Relaxed structures: AgInS2

Films of AgInS2 were cut with (010), (100) or (110) faces. Each has the bulk's composition, and bare surfaces. The in-plane lattice was held at the bulk's, and all atoms relaxed.

AgInS2 (Pna21), relaxed in r2SCAN+rVV10:
{"group": "Pna2_1", "cell": {"a": 7.006, "b": 8.249, "c": 6.718}, "sites": [["Ag", "4a", 0.0888, 0.3757, 0.5604], ["In", "4a", 0.0774, 0.8743, 0.5659], ["S", "4a", 0.0721, 0.8775, 0.1974], ["S", "4a", 0.088, 0.3725, 0.1834]]}

The (010) surface of AgInS2 (Pna21), 8.2 Å film, relaxed in r2SCAN+rVV10:
16
Lattice="6.7172 0 0 0 7.0063 0 0 0 19.1406" pbc="T T F"
S 1.997 0.147 6.023
S 5.395 2.808 6.59
In 6.662 0.772 6.98
Ag 2.975 2.148 7.07
Ag 2.81 6.48 8.328
S 2.015 3.988 8.505
In 6.23 4.057 8.547
S 5.405 6.399 8.592
S 2.047 0.608 10.548
In 2.871 2.95 10.594
S 5.373 3.018 10.636
Ag 6.168 0.526 10.813
Ag 6.334 4.858 12.071
In 3.304 6.235 12.16
S 2.037 4.198 12.551
S 5.356 6.86 13.117

The (100) surface of AgInS2 (Pna21), 10.5 Å film, relaxed in r2SCAN:
24
Lattice="8.2994 0 0 0 6.7441 0 0 0 21.2551" pbc="T T F"
S 1.12 2.265 6.166
S 5.173 2.026 6.566
Ag 0.65 0.078 7.089
In 5.039 6.516 7.344
S 2.91 5.392 7.45
In 3.018 2.861 7.502
Ag 7.465 2.663 7.627
S 7.119 5.342 7.874
S 3.127 2.12 9.931
Ag 3.165 6.273 9.855
S 7.205 1.956 10.125
In 7.277 6.198 10.235
In 1.023 2.826 11.02
S 1.094 5.328 11.13
S 5.172 5.492 11.324
Ag 5.134 2.901 11.4
S 1.18 1.97 13.381
Ag 0.834 6.035 13.628
S 5.39 2.02 13.805
In 5.282 6.234 13.753
In 3.26 3.144 13.911
Ag 7.649 3.45 14.166
S 3.127 5.398 14.689
S 7.18 5.637 15.09

The (100) surface of AgInS2 (Pna21), 10.5 Å film, relaxed in r2SCAN+rVV10:
24
Lattice="8.2496 0 0 0 6.7172 0 0 0 21.2551" pbc="T T F"
S 1.109 2.258 6.177
S 5.165 2.028 6.577
Ag 0.651 0.084 7.134
S 2.884 5.375 7.446
In 5.014 6.501 7.373
In 3.009 2.853 7.506
Ag 7.447 2.647 7.684
S 7.081 5.305 7.894
Ag 3.164 6.247 9.836
S 3.12 2.106 9.929
S 7.138 1.945 10.143
In 7.234 6.164 10.246
In 1.015 2.806 11.01
S 1.111 5.304 11.112
S 5.13 5.465 11.326
Ag 5.086 2.889 11.419
S 1.168 1.947 13.361
Ag 0.803 6.006 13.571
In 5.24 6.212 13.749
S 5.366 2.017 13.81
In 3.235 3.143 13.883
Ag 7.598 3.443 14.122
S 3.085 5.387 14.678
S 7.141 5.617 15.078

The (110) surface of AgInS2 (Pna21), 10.6 Å film, relaxed in r2SCAN:
32
Lattice="6.7441 0 0 0 10.8887 0 0 0 23.2644" pbc="T T F"
S 2.181 4.198 6.178
Ag 0.062 4.523 7.108
S 5.423 8.853 7.492
S 2.012 0.417 7.828
Ag 3.035 9.063 8.239
In 2.753 4.932 8.346
In 6.481 10.796 8.415
S 5.233 5.088 8.796
S 1.933 7.148 9.32
In 6.205 7.281 9.261
In 2.852 1.274 9.997
S 5.354 1.369 9.957
S 2.172 3.578 10.429
Ag 6.419 3.639 10.574
Ag 2.913 8.159 11.466
S 5.475 8.235 11.462
S 2.103 10.614 11.802
Ag 6.285 10.691 11.799
Ag 3.047 4.321 12.69
S 5.544 4.383 12.835
S 1.982 6.592 13.307
In 6.224 6.687 13.267
S 5.305 0.813 13.944
In 2.833 0.68 14.004
S 1.861 2.873 14.468
In 3.109 8.054 14.849
In 6.125 3.028 14.919
Ag 6.407 9.786 15.026
S 5.384 7.544 15.436
S 2.051 9.997 15.772
Ag 3.434 3.438 16.156
S 5.553 3.763 17.086

The (110) surface of AgInS2 (Pna21), 10.6 Å film, relaxed in PBEsol:
32
Lattice="6.6751 0 0 0 10.7597 0 0 0 23.2644" pbc="T T F"
S 2.149 4.128 6.213
Ag 0.078 4.476 7.169
S 5.332 8.782 7.53
S 1.996 0.46 7.843
Ag 3 9.03 8.289
In 2.714 4.899 8.373
In 6.426 10.676 8.509
S 5.191 5.016 8.822
S 1.943 7.124 9.349
In 6.146 7.216 9.276
In 2.819 1.275 10.026
S 5.311 1.399 10.041
S 2.145 3.579 10.474
Ag 6.37 3.621 10.559
Ag 2.875 8.078 11.506
S 5.388 8.16 11.467
S 2.05 10.466 11.797
Ag 6.213 10.548 11.758
Ag 3.032 4.246 12.705
S 5.482 4.287 12.791
S 1.973 6.467 13.224
In 6.157 6.592 13.238
S 5.28 0.742 13.916
In 2.808 0.651 13.988
S 1.854 2.851 14.443
In 3.088 7.95 14.755
In 6.052 2.967 14.892
Ag 6.338 9.597 14.975
S 5.334 7.407 15.422
S 1.995 9.844 15.734
Ag 3.416 3.39 16.095
S 5.486 3.739 17.052

The (110) surface of AgInS2 (Pna21), 10.6 Å film, relaxed in r2SCAN+rVV10:
32
Lattice="6.7172 0 0 0 10.8232 0 0 0 23.2644" pbc="T T F"
S 2.154 4.113 6.211
Ag 0.051 4.443 7.171
S 5.393 8.771 7.505
S 2.02 0.402 7.818
Ag 3.021 8.991 8.3
In 2.732 4.881 8.363
In 6.47 10.706 8.416
S 5.197 5.036 8.842
In 6.172 7.224 9.288
S 1.92 7.078 9.365
S 5.339 1.368 9.929
In 2.848 1.243 9.992
S 2.169 3.536 10.446
Ag 6.412 3.596 10.599
Ag 2.912 8.083 11.497
S 5.454 8.21 11.472
S 2.095 10.527 11.793
Ag 6.27 10.653 11.767
Ag 3.053 4.317 12.666
S 5.527 4.377 12.818
S 1.98 6.545 13.335
In 6.206 6.67 13.272
S 5.279 0.835 13.899
In 2.813 0.689 13.977
S 1.838 2.877 14.422
In 3.111 8.03 14.849
In 6.091 3.032 14.901
Ag 6.38 9.746 14.964
S 5.378 7.511 15.446
S 2.035 9.965 15.759
Ag 3.409 3.47 16.093
S 5.513 3.8 17.053
